Relaxed structures: MoRuCo

A uniaxial stress strained MoRuCo along [1-100]. Positive strain is tensile. The atoms and the rest of the lattice relaxed, so that the only stress is the imposed one.

MoRuCo (P63/mmc), relaxed in vdW-DF2 (VASP):
{"group": "P6_3/mmc", "cell": {"a": 4.272, "c": 5.389}, "sites": [["Co", "2d", "1/3", "2/3", 0.75], ["Mo", "2c", "1/3", "2/3", 0.25], ["Ru", "2a", 0, 0, 0]]}

MoRuCo (P63/mmc), +0.75% uniaxial strain along [1-100], relaxed in r2SCAN (VASP):
{"group": "Cmcm", "cell": {"a": 4.142, "b": 7.249, "c": 5.221}, "sites": [["Co", "4c", 0, 0.3337, 0.75], ["Mo", "4c", 0, 0.3333, 0.25], ["Ru", "4a", 0, 0, 0]]}

MoRuCo (P63/mmc), +0.75% uniaxial strain along [1-100], relaxed in PBEsol (VASP):
{"group": "Cmcm", "cell": {"a": 4.121, "b": 7.211, "c": 5.194}, "sites": [["Co", "4c", 0, 0.3338, 0.75], ["Mo", "4c", 0, 0.3333, 0.25], ["Ru", "4a", 0, 0, 0]]}

MoRuCo (P63/mmc), +0.75% uniaxial strain along [1-100], relaxed in vdW-DF2 (VASP):
{"group": "Cmcm", "cell": {"a": 4.259, "b": 7.454, "c": 5.382}, "sites": [["Co", "4c", 0, 0.3338, 0.75], ["Mo", "4c", 0, 0.3333, 0.25], ["Ru", "4a", 0, 0, 0]]}

MoRuCo (P63/mmc), +1.5% uniaxial strain along [1-100], relaxed in r2SCAN (VASP):
{"group": "Cmcm", "cell": {"a": 4.131, "b": 7.303, "c": 5.214}, "sites": [["Co", "4c", 0, 0.334, 0.75], ["Mo", "4c", 0, 0.3333, 0.25], ["Ru", "4a", 0, 0, 0]]}

MoRuCo (P63/mmc), +1.5% uniaxial strain along [1-100], relaxed in PBEsol (VASP):
{"group": "Cmcm", "cell": {"a": 4.109, "b": 7.265, "c": 5.187}, "sites": [["Co", "4c", 0, 0.3343, 0.75], ["Mo", "4c", 0, 0.3332, 0.25], ["Ru", "4a", 0, 0, 0]]}

MoRuCo (P63/mmc), +1.5% uniaxial strain along [1-100], relaxed in vdW-DF2 (VASP):
{"group": "Cmcm", "cell": {"a": 4.247, "b": 7.51, "c": 5.376}, "sites": [["Co", "4c", 0, 0.3344, 0.75], ["Mo", "4c", 0, 0.3332, 0.25], ["Ru", "4a", 0, 0, 0]]}

MoRuCo (P63/mmc), +2.25% uniaxial strain along [1-100], relaxed in r2SCAN (VASP):
{"group": "Cmcm", "cell": {"a": 4.119, "b": 7.357, "c": 5.208}, "sites": [["Co", "4c", 0, 0.3344, 0.75], ["Mo", "4c", 0, 0.3332, 0.25], ["Ru", "4a", 0, 0, 0]]}

MoRuCo (P63/mmc), +2.25% uniaxial strain along [1-100], relaxed in PBEsol (VASP):
{"group": "Cmcm", "cell": {"a": 4.097, "b": 7.318, "c": 5.181}, "sites": [["Co", "4c", 0, 0.3349, 0.75], ["Mo", "4c", 0, 0.3331, 0.25], ["Ru", "4a", 0, 0, 0]]}

MoRuCo (P63/mmc), +2.25% uniaxial strain along [1-100], relaxed in vdW-DF2 (VASP):
{"group": "Cmcm", "cell": {"a": 4.233, "b": 7.565, "c": 5.369}, "sites": [["Co", "4c", 0, 0.335, 0.75], ["Mo", "4c", 0, 0.3331, 0.25], ["Ru", "4a", 0, 0, 0]]}

MoRuCo (P63/mmc), +2.25% uniaxial strain along [1-100], other dimensions held, relaxed in r2SCAN (VASP):
{"group": "Cmcm", "cell": {"a": 4.154, "b": 7.357, "c": 5.229}, "sites": [["Co", "4c", 0, 0.3341, 0.75], ["Mo", "4c", 0, 0.3333, 0.25], ["Ru", "4a", 0, 0, 0]]}

MoRuCo (P63/mmc), +2.25% uniaxial strain along [1-100], other dimensions held, relaxed in PBEsol (VASP):
{"group": "Cmcm", "cell": {"a": 4.132, "b": 7.318, "c": 5.201}, "sites": [["Co", "4c", 0, 0.3344, 0.75], ["Mo", "4c", 0, 0.3332, 0.25], ["Ru", "4a", 0, 0, 0]]}

MoRuCo (P63/mmc), +2.25% uniaxial strain along [1-100], other dimensions held, relaxed in vdW-DF2 (VASP):
{"group": "Cmcm", "cell": {"a": 4.272, "b": 7.565, "c": 5.389}, "sites": [["Co", "4c", 0, 0.3344, 0.75], ["Mo", "4c", 0, 0.3332, 0.25], ["Ru", "4a", 0, 0, 0]]}
